Relaxed structures: W2Mo2S3Se5

In W2Mo2S3Se5, every W atom was replaced by Ti or Nb. Each began in the structure of W2Mo2S3Se5, and the atoms and the lattice relaxed within its symmetry.

Ti2Mo2S3Se5 (P3m1), held on the lattice of W2Mo2S3Se5, relaxed in PBE+D3(BJ) (GPAW):
{"group": "P3m1", "cell": {"a": 3.229, "c": 25.025}, "sites": [["Mo", "1a", 0, 0, 0.6185], ["Mo", "1b", "1/3", "2/3", 0.3821], ["S", "1a", 0, 0, 0.4428], ["S", "1a", 0, 0, 0.9374], ["S", "1b", "1/3", "2/3", 0.5579], ["Se", "1a", 0, 0, 0.3138], ["Se", "1a", 0, 0, 0.8094], ["Se", "1b", "1/3", "2/3", 0.0567], ["Se", "1b", "1/3", "2/3", 0.1918], ["Se", "1b", "1/3", "2/3", 0.6868], ["Ti", "1a", 0, 0, 0.1241], ["Ti", "1b", "1/3", "2/3", 0.8786]]}
